Trigonal Cu2SnSiO4 from first principles

This crystal was built from Cu2ZnSiO4 (P-3m1; itself made from CuGaO2 by substitution) by replacing Zn by Sn.

VASP relaxed the cell in PBE, with PBE PAW potentials (O, Si, Cu, Sn_d), a 520 eV cutoff, Gaussian smearing of 0.1 eV. A copy was also relaxed with the machine-learned potential SevenNet-l3i5.

Computing times, on virtual CPUs of a shared Intel Xeon (Granite Rapids) server
Method | k-points | One run
PBE (VASP) | 14×14×3 | 1.8 min on 2 CPUs
SevenNet-l3i5 | n/a | under 1 s on 1 CPU
One run is the wall time to compute the 8-atom cell from scratch, at fixed geometry with those k-points, plus any analysis of its bands, orbitals and charges, which differs between methods.

A machine-learned potential finds that this structure, once disturbed, distorts and gains at least 379 meV per atom. The density of states is a broadened average over interpolated bands, and can be 20% or more from the value at the Fermi level itself.

The crystal is trigonal (P-3m1). Its primitive cell in POSCAR format:
Cu2SnSiO4
1.0
3.1885 0 0
-1.5943 2.7614 0
0 0 11.9579
O Si Cu Sn
4 1 2 1
Direct
0.3333 0.6667 0.4256
0.6667 0.3333 0.8901
0.3333 0.6667 0.1099
0.6667 0.3333 0.5744
0 0 0.5
0.6667 0.3333 0.735
0.3333 0.6667 0.265
0 0 0

Formation energy (eV/atom): PBE gives −0.866, SevenNet-l3i5 gives −0.965
Volume per atom (Å³): PBE gives 13.16, SevenNet-l3i5 gives 12.45
Bulk modulus (GPa): SevenNet-l3i5 gives 143
Density of states at E_F (states/eV per atom): PBE gives 0.31

It has no band gap in PBE, and the states at the Fermi level are mainly O p and Sn s. PBE in our DFT code has no result, as its electronic state failed the program's own checks.

At 0 K, SevenNet-l3i5 finds it unstable, with imaginary vibration in a supercell of 32 atoms (down to 402i cm⁻¹).